Relaxed structures: GeSi3

A uniaxial stress strained GeSi3 along [100]. Positive strain is tensile. Indices refer to the conventional cell of the ordered crystal (Cm). On the cubic axes of the simpler crystal in which Si and Ge aren't told apart, [100] is of the type <211>. The atoms and the rest of the lattice relaxed, so that the only stress is the imposed one.

GeSi3 (Cm), relaxed in PBEsol (GPAW):
{"group": "Cm", "cell": {"a": 20.176, "b": 3.893, "c": 6.729, "beta": 109.43}, "sites": [["Ge", "2a", 0.0852, 0, 0.7517], ["Ge", "2a", 0.4563, 0.5, 0.6227], ["Ge", "2a", 0.4584, 0, 0.1256], ["Si", "2a", 0.0854, 0.5, 0.2519], ["Si", "2a", 0.1266, 0, 0.1309], ["Si", "2a", 0.1269, 0.5, 0.6226], ["Si", "2a", 0.2504, 0.5, 0.7496], ["Si", "2a", 0.2506, 0, 0.2513], ["Si", "2a", 0.2905, 0.5, 0.1233], ["Si", "2a", 0.2911, 0, 0.625], ["Si", "2a", 0.4143, 0.5, 0.2465], ["Si", "2a", 0.4144, 0, 0.7488]]}

GeSi3 (Cm), -0.5% uniaxial strain along [100], relaxed in PBEsol (GPAW):
{"group": "Cm", "cell": {"a": 20.076, "b": 3.898, "c": 6.727, "beta": 109.25}, "sites": [["Ge", "2a", 0.0417, 0.5, 0.8747], ["Ge", "2a", 0.0438, 0, 0.3775], ["Ge", "2a", 0.4147, 0.5, 0.248], ["Si", "2a", 0.0855, 0.5, 0.2511], ["Si", "2a", 0.0857, 0, 0.7534], ["Si", "2a", 0.209, 0.5, 0.3751], ["Si", "2a", 0.2096, 0, 0.8769], ["Si", "2a", 0.2493, 0.5, 0.7486], ["Si", "2a", 0.2495, 0, 0.2503], ["Si", "2a", 0.3732, 0, 0.3775], ["Si", "2a", 0.3735, 0.5, 0.8691], ["Si", "2a", 0.4146, 0, 0.7479]]}

GeSi3 (Cm), +0.5% uniaxial strain along [100], relaxed in PBEsol (GPAW):
{"group": "Cm", "cell": {"a": 20.228, "b": 3.888, "c": 6.731, "beta": 109.21}, "sites": [["Ge", "2a", 0.0851, 0, 0.4186], ["Ge", "2a", 0.4564, 0.5, 0.2898], ["Ge", "2a", 0.4585, 0, 0.7912], ["Si", "2a", 0.0853, 0.5, 0.9188], ["Si", "2a", 0.1267, 0, 0.1223], ["Si", "2a", 0.127, 0.5, 0.6313], ["Si", "2a", 0.2503, 0.5, 0.7513], ["Si", "2a", 0.2505, 0, 0.2499], ["Si", "2a", 0.2906, 0.5, 0.4577], ["Si", "2a", 0.2912, 0, 0.9571], ["Si", "2a", 0.4142, 0.5, 0.5819], ["Si", "2a", 0.4143, 0, 0.08]]}

GeSi3 (Cm), +1% uniaxial strain along [100], relaxed in PBEsol (GPAW):
{"group": "Cm", "cell": {"a": 20.269, "b": 3.883, "c": 6.733, "beta": 108.9}, "sites": [["Ge", "2a", 0.085, 0, 0.4187], ["Ge", "2a", 0.4565, 0.5, 0.2897], ["Ge", "2a", 0.4586, 0, 0.7911], ["Si", "2a", 0.0852, 0.5, 0.9189], ["Si", "2a", 0.1268, 0, 0.1224], ["Si", "2a", 0.1271, 0.5, 0.6313], ["Si", "2a", 0.2502, 0.5, 0.7513], ["Si", "2a", 0.2504, 0, 0.2499], ["Si", "2a", 0.2907, 0.5, 0.4577], ["Si", "2a", 0.2913, 0, 0.9572], ["Si", "2a", 0.4141, 0.5, 0.5819], ["Si", "2a", 0.4142, 0, 0.0799]]}

GeSi3 (Cm), +1% uniaxial strain along [100], other dimensions held, relaxed in PBEsol (GPAW):
12
Lattice="0.0002 3.894 0 2.2614 0.0001 -6.3445 -10.1897 -1.9476 0.0005" pbc="T T T"
Si -2.284 0 -5.559
Si -5.641 1.947 -5.512
Ge 1.133 1.947 -5.545
Si -0.046 0 -4.782
Si -3.393 1.947 -4.752
Si -6.761 0 -4.748
Si -6.747 0 -2.392
Ge -0.035 0 -2.391
Si -3.407 1.947 -2.377
Si -4.523 0 -1.591
Ge -7.895 1.947 -1.578
Si -1.179 1.947 -1.596
